Relaxed structures: Na2Pb2S3

In Na2Pb2S3, one Pb atom in 10 was replaced by In, Sn or Sb. All runs used one cell of 35 atoms, in which the atoms and the lattice relaxed.

Na2Pb2S3 (P-1), relaxed in r2SCAN:
{"group": "P-1", "cell": {"a": 4.305, "b": 7.098, "c": 7.342, "alpha": 70.64, "beta": 73.12, "gamma": 89.99}, "sites": [["Na", "2i", 0.1652, 0.3405, 0.6711], ["Pb", "2i", 0.3821, 0.1177, 0.2332], ["S", "1a", 0, 0, 0], ["S", "2i", 0.2368, 0.7575, 0.5266]]}

Na2Pb2S3 (P-1), relaxed in PBEsol:
{"group": "P-1", "cell": {"a": 4.255, "b": 7.1, "c": 7.27, "alpha": 71.36, "beta": 73.18, "gamma": 89.99}, "sites": [["Na", "2i", 0.1635, 0.3408, 0.675], ["Pb", "2i", 0.3802, 0.1132, 0.2371], ["S", "1a", 0, 0, 0], ["S", "2i", 0.235, 0.7555, 0.5304]]}

In substituting for Pb in Na2Pb2S3 (P-1), 1 in 10, relaxed in r2SCAN:
35
Lattice="-6.9996 6.4417 -0.0409 -4.5593 -6.4227 -6.675 -2.4172 -8.5822 6.6534" pbc="T T T"
Pb -6.505 -4.222 -5.864
S -8.425 -2.089 -5.124
Na -10.072 -4.255 -4.439
Na -10.089 0.006 -4.435
Na -8.425 -6.424 -2.323
Na -8.437 -2.119 -2.337
Na -8.396 2.12 -2.337
S -10.131 -8.533 -1.7
S -10.061 -4.293 -1.672
S -10.077 0.018 -1.662
S -3.066 -2.203 -1.613
Pb -11.987 -6.486 -0.869
Pb -5.102 -8.571 -0.775
Pb -5.025 -4.278 -0.801
Pb -5.069 0.035 -0.829
S -6.992 -2.137 -0.057
S -7.066 -6.533 0.02
S -6.977 2.127 -0.031
S -6.986 6.392 -0.034
S -7.128 -10.519 0.114
In -8.906 -8.52 0.639
Pb -8.903 -4.256 0.734
Pb -8.912 0.008 0.745
Pb -1.905 -2.136 0.794
S -10.866 -6.47 1.525
S -3.894 -8.592 1.61
S -3.929 -4.305 1.624
S -3.894 0.008 1.58
Na -5.544 -2.131 2.221
Na -5.535 -10.735 2.27
Na -5.567 -6.468 2.275
Na -3.869 -8.598 4.389
Na -3.888 -4.266 4.401
S -5.464 -6.444 5.042
Pb -7.501 -4.264 5.82

In substituting for Pb in Na2Pb2S3 (P-1), 1 in 10, relaxed in PBEsol:
35
Lattice="-6.9325 6.3321 -0.0849 -4.5576 -6.3138 -6.7225 -2.3492 -8.433 6.6515" pbc="T T T"
Pb -6.462 -4.191 -5.934
S -8.312 -1.957 -5.198
Na -10.014 -4.147 -4.509
Na -10.106 0.015 -4.489
Na -8.313 -6.304 -2.391
Na -8.313 -2.065 -2.409
Na -8.284 2.08 -2.392
S -10.057 -8.383 -1.806
S -9.981 -4.202 -1.745
S -10.002 0.017 -1.724
S -3.082 -2.178 -1.644
Pb -11.884 -6.349 -0.921
Pb -5.016 0.021 -0.85
Pb -5.029 -8.428 -0.81
Pb -4.987 -4.224 -0.834
S -6.921 -2.098 -0.106
S -6.906 2.114 -0.06
S -7.041 -6.458 0.008
S -0.004 -0.004 0.002
S -7.055 -10.344 0.069
In -8.882 -8.401 0.515
Pb -8.811 -4.185 0.67
Pb -8.838 0.002 0.698
Pb -1.909 -2.118 0.778
S -10.676 -6.424 1.458
S -3.836 -8.445 1.595
S -3.867 -4.229 1.595
S -3.844 0.016 1.564
Na -5.48 -10.577 2.24
Na -5.516 -2.092 2.186
Na -5.539 -6.355 2.255
Na -3.78 -8.449 4.362
Na -3.758 -4.193 4.366
S -5.403 -6.31 5.02
Pb -7.362 -4.205 5.794

Sn substituting for Pb in Na2Pb2S3 (P-1), 1 in 10, relaxed in r2SCAN:
35
Lattice="-7.0326 6.5075 -0.036 -4.557 -6.4676 -6.642 -2.4193 -8.6546 6.6348" pbc="T T T"
Pb -6.579 -4.24 -5.845
S -8.513 -2.273 -5.065
Na -9.965 0.015 -4.457
Na -10.169 -4.349 -4.397
Na -8.408 -6.428 -2.299
Na -8.479 -2.157 -2.284
Na -8.494 2.206 -2.325
S -10.096 0.044 -1.67
S -10.1 -4.346 -1.639
S -3.115 -2.174 -1.591
S -10.034 -8.546 -1.505
Pb -11.995 -6.538 -0.853
Pb -5.055 -8.617 -0.839
Pb -5.05 -4.234 -0.796
Pb -5.106 0.008 -0.819
S -7.032 2.184 -0.052
S -7.093 -10.594 -0.044
S -7.018 -6.61 -0.014
S -6.993 -2.113 -0.008
S -6.979 6.382 -0.025
Sn -8.687 -8.613 0.729
Pb -8.946 0.034 0.729
Pb -9.041 -4.318 0.805
Pb -1.891 -2.124 0.803
S -3.876 -8.667 1.582
S -11.03 -6.307 1.572
S -3.948 -4.323 1.61
S -3.903 0.024 1.584
Na -5.648 -10.732 2.248
Na -5.531 -6.514 2.241
Na -5.532 -2.135 2.278
Na -3.855 -8.672 4.382
Na -3.977 -4.32 4.356
S -5.477 -6.538 4.997
Pb -7.571 -4.359 5.839

Sn substituting for Pb in Na2Pb2S3 (P-1), 1 in 10, relaxed in PBEsol:
35
Lattice="-6.9524 6.3873 -0.0559 -4.537 -6.3627 -6.7057 -2.3784 -8.5005 6.6643" pbc="T T T"
Pb -6.472 -4.215 -5.957
S -8.379 -2.109 -5.126
Na -10.047 -4.222 -4.477
Na -10.027 0.015 -4.488
Na -8.367 2.143 -2.361
Na -8.347 -6.336 -2.346
Na -8.356 -2.096 -2.343
S -10.023 -4.231 -1.71
S -3.101 -2.139 -1.652
S -10.032 0.026 -1.713
S -9.947 -8.465 -1.603
Pb -11.949 -6.359 -0.851
Pb -5.012 -8.495 -0.804
Pb -5.02 -4.237 -0.791
Pb -5.036 0.002 -0.802
S -6.954 -10.567 -0.051
S -6.944 2.147 -0.06
S -6.949 6.376 -0.059
S -6.967 -6.417 -0.045
S -6.936 -2.108 -0.031
Sn -8.78 -8.474 0.698
Pb -8.869 -4.245 0.701
Pb -1.915 -2.115 0.747
Pb -8.868 0.017 0.693
S -10.783 -6.345 1.532
S -3.834 -8.499 1.603
S -3.866 -4.251 1.613
S -3.856 0.008 1.601
Na -5.517 -10.614 2.238
Na -5.526 -6.395 2.241
Na -5.502 -2.116 2.273
Na -3.818 -8.503 4.376
Na -3.824 -4.257 4.369
S -5.471 -6.381 5.007
Pb -7.411 -4.248 5.865

Sb substituting for Pb in Na2Pb2S3 (P-1), 1 in 10, relaxed in r2SCAN:
35
Lattice="-7.0308 6.4757 -0.074 -4.5907 -6.4336 -6.6504 -2.3777 -8.6082 6.602" pbc="T T T"
Pb -6.644 -4.259 -5.804
S -8.51 -2.228 -5.128
Na -10.01 0.013 -4.487
Na -10.182 -4.305 -4.435
Na -8.412 -6.402 -2.358
Na -8.41 -2.131 -2.358
Na -8.432 2.168 -2.381
S -10.084 -4.308 -1.678
S -10.078 0.025 -1.704
S -10.114 -8.489 -1.586
S -3.098 -2.199 -1.59
Pb -11.98 -6.552 -0.984
Pb -4.939 -8.571 -0.929
Pb -5.02 -4.105 -0.854
Pb -5.135 0.058 -0.918
S -6.962 -2.087 -0.079
S -7.016 2.148 -0.072
S -7.168 -10.417 -0.034
S -7.115 -6.694 -0.009
S -6.983 6.325 -0.045
Sb -8.65 -8.555 0.718
Pb -8.935 0.061 0.715
Pb -9.051 -4.269 0.814
Pb -1.898 -2.099 0.838
S -10.981 -6.303 1.476
S -3.888 0.021 1.535
S -3.874 -8.634 1.55
S -3.976 -4.312 1.578
Na -5.644 -10.694 2.217
Na -5.573 -6.505 2.229
Na -5.585 -2.107 2.235
Na -3.785 -8.631 4.345
Na -3.954 -4.278 4.318
S -5.4 -6.505 4.979
Pb -7.532 -4.326 5.731

Sb substituting for Pb in Na2Pb2S3 (P-1), 1 in 10, relaxed in PBEsol:
35
Lattice="-6.9469 6.3529 -0.1326 -4.58 -6.2996 -6.6861 -2.3032 -8.4544 6.6144" pbc="T T T"
Pb -6.532 -4.168 -5.911
S -8.394 -2.031 -5.214
Na -10.081 -4.155 -4.504
Na -10.071 0.041 -4.529
Na -8.26 2.105 -2.464
Na -8.298 -6.262 -2.418
Na -8.303 -2.047 -2.437
S -10.003 0.053 -1.759
S -9.971 -4.196 -1.745
S -3.087 -2.18 -1.664
S -9.957 -8.335 -1.598
Pb -11.938 -6.317 -1.042
Pb -4.938 -8.447 -0.885
Pb -4.949 -4.154 -0.856
Pb -5.048 0.032 -0.897
S -7.038 -6.5 -0.056
S -6.922 -2.064 -0.122
S -6.921 2.137 -0.107
S -6.951 6.31 -0.105
S -7.014 -10.366 -0.043
Sb -8.726 -8.384 0.646
Pb -8.836 -4.177 0.709
Pb -8.834 0.03 0.676
Pb -1.919 -2.093 0.77
S -10.696 -6.35 1.369
S -3.862 0.01 1.533
S -3.825 -8.459 1.558
S -3.898 -4.209 1.586
Na -5.478 -10.594 2.18
Na -5.541 -6.364 2.214
Na -5.576 -2.074 2.227
Na -3.697 -8.464 4.32
Na -3.768 -4.213 4.31
S -5.355 -6.351 4.961
Pb -7.373 -4.228 5.693
